Monoclinic KFe2O3 from first principles

The starting structure is that of KPd2O3 (R-3m), with Pd replaced by Fe.

VASP relaxed the atoms and the lattice in PBE+U, with PBE PAW potentials (O, K_sv, Fe_pv), a 520 eV cutoff, Gaussian smearing of 0.05 eV, U = 5.3 eV on Fe d and 5×5×5 k-points along the computed cell's own vectors. r2SCAN was run once at that geometry, with no U, from the same starting spins. The spins are collinear and spin–orbit coupling is left out, so no moment has an orbital part. An atom's moment is the part within a sphere round it, so the atoms' moments needn't add up to the cell's. In a test, such moments on V to Ni lay typically 0.2 to 0.4 μB from measured ordered moments. In a test, a search of spin orders like the one below ended with antiparallel spins for three in four known antiferromagnets, and with parallel ones for seven in eight ferromagnets.

Computing times, on virtual CPUs of a shared Intel Xeon server
Method | k-points | Work | Runs | Total CPU time
PBE+U (VASP) | 5×5×5 | 1 cell of 12 atoms, relaxed | 13 | 17 h
r2SCAN (VASP) | 5×5×5 | 1 cell of 12 atoms, fixed geometry | 1 | 45 min
A total includes any relaxation, mostly from another method's geometry, and further runs for band edges, spin states, other properties or references, whose cells and meshes can differ.

A machine-learned potential finds that the relaxed structure, once disturbed, distorts and gains about 18 meV per atom or more. In a metal, r2SCAN tends to overstate moments. The PBE+U formation energy is against the pure elements, each relaxed by the same method but with no U on Fe. It includes the fitted corrections of Wang et al. (2021) that the Materials Project uses: −0.687 eV for each O and −2.256 eV for each Fe. In a test on known compounds, such values lay typically 0.05 eV per atom from measured enthalpies, and over 0.18 in one case of ten. It doesn't show whether the crystal is stable against other compounds.

The crystal is monoclinic (C2/m). Its 12-atom cell in JSON:
{"lattice_angstrom": [[3.0693, 1.7593, 6.3027], [-3.0693, 1.7593, 6.3027], [0.0, -3.4284, 6.2776]], "species": ["O", "O", "O", "O", "O", "O", "K", "K", "Fe", "Fe", "Fe", "Fe"], "fractional": [[0.3941, 0.8893, 0.877], [0.8769, 0.8769, 0.4019], [0.8893, 0.3941, 0.877], [0.6059, 0.1107, 0.123], [0.1231, 0.1231, 0.5981], [0.1107, 0.6059, 0.123], [0.8271, 0.8271, 0.8381], [0.1729, 0.1729, 0.1619], [0.5, 0.0, 0.5], [0.0, 0.5, 0.5], [0.5, 0.5, 0.0], [0.0, 0.0, 0.0]]}

Spin moments in μB, in the same order of atoms:
PBE+U: 0.14 0.11 0.14 0.14 0.11 0.14 0.00 0.00 −3.47 −3.47 3.72 4.27
r2SCAN: 0.14 0.05 0.14 0.14 0.05 0.14 0.00 0.00 −3.24 −3.24 3.61 4.10

Property | Method and value
Net spin moment of the 12-atom cell | PBE+U gives 2.00 μB, r2SCAN gives 2.00 μB
Formation energy | PBE+U gives −1.571 eV/atom
Volume | PBE+U gives 16.70 Å³ per atom

In PBE+U the state given has antiparallel spins that don't cancel, and no gap or one of under 0.1 eV. Its spins started with sizes of 5 μB on Fe. The crystal was first relaxed from a start with parallel spins, and two other patterns of signs were then tried at that geometry. The lower lay 2 meV per atom of Fe below the first state, so it was relaxed in its turn and is the one given. The first had parallel spins, with a net moment of 16.00 μB for this cell. So small a difference leaves the true order open. The relaxation kept the symmetry of the atoms and their starting spins. Any distortions of under 0.02 Å were then averaged out. The crystal started in the space group R-3m and ended in C2/m. That change may belong to this one state at 0 K, and need not be seen in a sample.